Relaxed structures: CoAs2O6

In CoAs2O6, every As atom was replaced by P or Bi. Each began in the structure of CoAs2O6, and the atoms and the lattice relaxed within its symmetry.

CoAs2O6 (P-31m), spin-polarized, not the ground state, relaxed in r2SCAN+rVV10 (our DFT code):
{"group": "P-31m", "cell": {"a": 4.778, "c": 4.445}, "sites": [["As", "2d", "1/3", "2/3", 0.5], ["Co", "1a", 0, 0, 0], ["O", "6k", 0, 0.3621, 0.2735]]}

CoAs2O6 (P-31m), spin-polarized, not the ground state, relaxed in TPSSh (VASP):
{"group": "P-31m", "cell": {"a": 4.811, "c": 4.503}, "sites": [["As", "2d", "1/3", "2/3", 0.5], ["Co", "1a", 0, 0, 0], ["O", "6k", 0, 0.3626, 0.2749]]}

CoP2O6 (P-31m), spin-polarized, not the ground state, relaxed in r2SCAN+rVV10 (our DFT code):
{"group": "P-31m", "cell": {"a": 4.477, "c": 4.435}, "sites": [["Co", "1a", 0, 0, 0], ["O", "6k", 0, 0.3713, 0.2886], ["P", "2d", "1/3", "2/3", 0.5]]}

CoP2O6 (P-31m), spin-polarized, not the ground state, relaxed in TPSSh (VASP):
{"group": "P-31m", "cell": {"a": 4.489, "c": 4.484}, "sites": [["Co", "1a", 0, 0, 0], ["O", "6k", 0, 0.372, 0.2905], ["P", "2d", "1/3", "2/3", 0.5]]}

CoP2O6 (P-31m), spin-polarized, not the ground state, relaxed in HSE06 (our DFT code):
{"group": "P-31m", "cell": {"a": 4.469, "c": 4.499}, "sites": [["Co", "1a", 0, 0, 0], ["O", "6k", 0, 0.3723, 0.2924], ["P", "2d", "1/3", "2/3", 0.5]]}

CoBi2O6 (P-31m), spin-polarized, relaxed in PBEsol (our DFT code) (doubtful: two programs disagree under PBEsol):
{"group": "P-31m", "cell": {"a": 5.447, "c": 4.314}, "sites": [["Bi", "2d", "1/3", "2/3", 0.5], ["Co", "1a", 0, 0, 0], ["O", "6k", 0, 0.3121, 0.2338]]}

CoBi2O6 (P-31m), spin-polarized, relaxed in r2SCAN+rVV10 (our DFT code):
{"group": "P-31m", "cell": {"a": 5.445, "c": 4.342}, "sites": [["Bi", "2d", "1/3", "2/3", 0.5], ["Co", "1a", 0, 0, 0], ["O", "6k", 0, 0.3324, 0.2449]]}

CoBi2O6 (P-31m), spin-polarized, relaxed in HSE06 (our DFT code):
{"group": "P-31m", "cell": {"a": 5.423, "c": 4.482}, "sites": [["Bi", "2d", "1/3", "2/3", 0.5], ["Co", "1a", 0, 0, 0], ["O", "6k", 0, 0.3417, 0.2548]]}

CoP2O6 (P-31m), held on the lattice of CoAs2O6, spin-polarized, relaxed in r2SCAN+rVV10 (our DFT code):
{"group": "P-31m", "cell": {"a": 4.778, "c": 4.445}, "sites": [["Co", "1a", 0, 0, 0], ["O", "6k", 0, 0.3769, 0.2898], ["P", "2d", "1/3", "2/3", 0.5]]}

CoP2O6 (P-31m), held on the lattice of CoAs2O6, spin-polarized, relaxed in HSE06 (our DFT code):
{"group": "P-31m", "cell": {"a": 4.772, "c": 4.519}, "sites": [["Co", "1a", 0, 0, 0], ["O", "6k", 0, 0.3788, 0.2943], ["P", "2d", "1/3", "2/3", 0.5]]}
